Relaxed structures: Ba2ZnS3

In Ba2ZnS3, every Zn atom was replaced by Mn, Cd or Hg. Each began in the structure of Ba2ZnS3, and the atoms and the lattice relaxed within its symmetry.

Ba2ZnS3 (Pnma), relaxed in r2SCAN+rVV10:
{"group": "Pnma", "cell": {"a": 12.023, "b": 4.188, "c": 12.595}, "sites": [["Ba", "4c", 0.0115, 0.75, 0.826], ["Ba", "4c", 0.1733, 0.75, 0.4816], ["S", "4c", 0.06, 0.25, 0.6399], ["S", "4c", 0.1355, 0.75, 0.0527], ["S", "4c", 0.2239, 0.25, 0.2908], ["Zn", "4c", 0.245, 0.25, 0.6962]]}

Ba2MnS3 (Pnma), spin-polarized, not the ground state, relaxed in HSE06:
{"group": "Pnma", "cell": {"a": 12.12, "b": 4.295, "c": 12.728}, "sites": [["Ba", "4c", 0.0094, 0.75, 0.8268], ["Ba", "4c", 0.1714, 0.75, 0.4852], ["Mn", "4c", 0.2462, 0.25, 0.7029], ["S", "4c", 0.0585, 0.25, 0.641], ["S", "4c", 0.135, 0.75, 0.054], ["S", "4c", 0.2239, 0.25, 0.2964]]}

Ba2MnS3 (Pnma), spin-polarized, not the ground state, relaxed in PBEsol:
{"group": "Pnma", "cell": {"a": 11.904, "b": 4.219, "c": 12.438}, "sites": [["Ba", "4c", 0.0108, 0.75, 0.8262], ["Ba", "4c", 0.1727, 0.75, 0.4827], ["Mn", "4c", 0.2456, 0.25, 0.7013], ["S", "4c", 0.0599, 0.25, 0.6402], ["S", "4c", 0.1361, 0.75, 0.0532], ["S", "4c", 0.2237, 0.25, 0.2924]]}

Ba2MnS3 (Pnma), spin-polarized, not the ground state, relaxed in r2SCAN:
{"group": "Pnma", "cell": {"a": 12.135, "b": 4.291, "c": 12.701}, "sites": [["Ba", "4c", 0.0103, 0.75, 0.8268], ["Ba", "4c", 0.1719, 0.75, 0.4835], ["Mn", "4c", 0.2459, 0.25, 0.7015], ["S", "4c", 0.0597, 0.25, 0.6405], ["S", "4c", 0.1356, 0.75, 0.0537], ["S", "4c", 0.2238, 0.25, 0.2937]]}

Ba2MnS3 (Pnma), spin-polarized, not the ground state, relaxed in r2SCAN+rVV10:
{"group": "Pnma", "cell": {"a": 12.058, "b": 4.266, "c": 12.628}, "sites": [["Ba", "4c", 0.0109, 0.75, 0.827], ["Ba", "4c", 0.172, 0.75, 0.4836], ["Mn", "4c", 0.2461, 0.25, 0.7018], ["S", "4c", 0.059, 0.25, 0.6406], ["S", "4c", 0.1353, 0.75, 0.0531], ["S", "4c", 0.2231, 0.25, 0.294]]}

Ba2CdS3 (Pnma), relaxed in HSE06:
{"group": "Pnma", "cell": {"a": 12.183, "b": 4.342, "c": 12.942}, "sites": [["Ba", "4c", 0.0085, 0.75, 0.8258], ["Ba", "4c", 0.1716, 0.75, 0.4898], ["Cd", "4c", 0.2476, 0.25, 0.7078], ["S", "4c", 0.053, 0.25, 0.6405], ["S", "4c", 0.1292, 0.75, 0.0539], ["S", "4c", 0.221, 0.25, 0.3092]]}

Ba2CdS3 (Pnma), relaxed in PBEsol:
{"group": "Pnma", "cell": {"a": 11.975, "b": 4.286, "c": 12.751}, "sites": [["Ba", "4c", 0.0096, 0.75, 0.8257], ["Ba", "4c", 0.1724, 0.75, 0.4904], ["Cd", "4c", 0.248, 0.25, 0.7081], ["S", "4c", 0.0512, 0.25, 0.6406], ["S", "4c", 0.1286, 0.75, 0.0519], ["S", "4c", 0.2189, 0.25, 0.3104]]}

Ba2CdS3 (Pnma), relaxed in r2SCAN:
{"group": "Pnma", "cell": {"a": 12.202, "b": 4.352, "c": 12.939}, "sites": [["Ba", "4c", 0.0094, 0.75, 0.826], ["Ba", "4c", 0.172, 0.75, 0.4894], ["Cd", "4c", 0.2477, 0.25, 0.7072], ["S", "4c", 0.0528, 0.25, 0.6404], ["S", "4c", 0.129, 0.75, 0.053], ["S", "4c", 0.2202, 0.25, 0.3082]]}

Ba2CdS3 (Pnma), relaxed in r2SCAN+rVV10:
{"group": "Pnma", "cell": {"a": 12.108, "b": 4.326, "c": 12.866}, "sites": [["Ba", "4c", 0.0102, 0.75, 0.8261], ["Ba", "4c", 0.1723, 0.75, 0.49], ["Cd", "4c", 0.2481, 0.25, 0.7076], ["S", "4c", 0.052, 0.25, 0.6406], ["S", "4c", 0.1287, 0.75, 0.0523], ["S", "4c", 0.2192, 0.25, 0.3088]]}

Ba2HgS3 (Pnma), relaxed in HSE06:
{"group": "Pnma", "cell": {"a": 12.161, "b": 4.353, "c": 12.95}, "sites": [["Ba", "4c", 0.0081, 0.75, 0.8222], ["Ba", "4c", 0.1744, 0.75, 0.4912], ["Hg", "4c", 0.2472, 0.25, 0.7079], ["S", "4c", 0.0514, 0.25, 0.6384], ["S", "4c", 0.1261, 0.75, 0.0545], ["S", "4c", 0.2208, 0.25, 0.3119]]}

Ba2HgS3 (Pnma), relaxed in PBEsol:
{"group": "Pnma", "cell": {"a": 11.949, "b": 4.301, "c": 12.756}, "sites": [["Ba", "4c", 0.0096, 0.75, 0.8226], ["Ba", "4c", 0.1752, 0.75, 0.492], ["Hg", "4c", 0.2477, 0.25, 0.7088], ["S", "4c", 0.0494, 0.25, 0.6383], ["S", "4c", 0.1251, 0.75, 0.0523], ["S", "4c", 0.218, 0.25, 0.3134]]}

Ba2HgS3 (Pnma), relaxed in r2SCAN:
{"group": "Pnma", "cell": {"a": 12.177, "b": 4.369, "c": 12.938}, "sites": [["Ba", "4c", 0.0094, 0.75, 0.8226], ["Ba", "4c", 0.175, 0.75, 0.4912], ["Hg", "4c", 0.2475, 0.25, 0.7076], ["S", "4c", 0.051, 0.25, 0.6381], ["S", "4c", 0.1253, 0.75, 0.0535], ["S", "4c", 0.2193, 0.25, 0.3115]]}

Ba2HgS3 (Pnma), relaxed in r2SCAN+rVV10:
{"group": "Pnma", "cell": {"a": 12.078, "b": 4.341, "c": 12.856}, "sites": [["Ba", "4c", 0.0104, 0.75, 0.823], ["Ba", "4c", 0.1753, 0.75, 0.4918], ["Hg", "4c", 0.2478, 0.25, 0.7082], ["S", "4c", 0.0502, 0.25, 0.6383], ["S", "4c", 0.1251, 0.75, 0.0526], ["S", "4c", 0.2178, 0.25, 0.312]]}

Ba2MnS3 (Pnma), held on the lattice of Ba2ZnS3, spin-polarized, relaxed in HSE06:
{"group": "Pnma", "cell": {"a": 12.072, "b": 4.218, "c": 12.67}, "sites": [["Ba", "4c", 0.0105, 0.75, 0.8274], ["Ba", "4c", 0.171, 0.75, 0.4842], ["Mn", "4c", 0.2464, 0.25, 0.7021], ["S", "4c", 0.0582, 0.25, 0.6411], ["S", "4c", 0.1352, 0.75, 0.0525], ["S", "4c", 0.2226, 0.25, 0.297]]}

Ba2MnS3 (Pnma), held on the lattice of Ba2ZnS3, spin-polarized, relaxed in PBEsol:
{"group": "Pnma", "cell": {"a": 11.896, "b": 4.155, "c": 12.479}, "sites": [["Ba", "4c", 0.0115, 0.75, 0.8266], ["Ba", "4c", 0.1722, 0.75, 0.4815], ["Mn", "4c", 0.2457, 0.25, 0.7003], ["S", "4c", 0.0598, 0.25, 0.6403], ["S", "4c", 0.1365, 0.75, 0.0523], ["S", "4c", 0.2228, 0.25, 0.2927]]}

Ba2MnS3 (Pnma), held on the lattice of Ba2ZnS3, spin-polarized, relaxed in r2SCAN:
{"group": "Pnma", "cell": {"a": 12.094, "b": 4.216, "c": 12.662}, "sites": [["Ba", "4c", 0.0112, 0.75, 0.8273], ["Ba", "4c", 0.1714, 0.75, 0.4825], ["Mn", "4c", 0.246, 0.25, 0.7008], ["S", "4c", 0.0593, 0.25, 0.6406], ["S", "4c", 0.1359, 0.75, 0.0525], ["S", "4c", 0.2227, 0.25, 0.2942]]}

Ba2MnS3 (Pnma), held on the lattice of Ba2ZnS3, spin-polarized, relaxed in r2SCAN+rVV10:
{"group": "Pnma", "cell": {"a": 12.022, "b": 4.188, "c": 12.595}, "sites": [["Ba", "4c", 0.0118, 0.75, 0.8275], ["Ba", "4c", 0.1714, 0.75, 0.4825], ["Mn", "4c", 0.2461, 0.25, 0.7008], ["S", "4c", 0.0587, 0.25, 0.6407], ["S", "4c", 0.1356, 0.75, 0.0518], ["S", "4c", 0.222, 0.25, 0.2944]]}
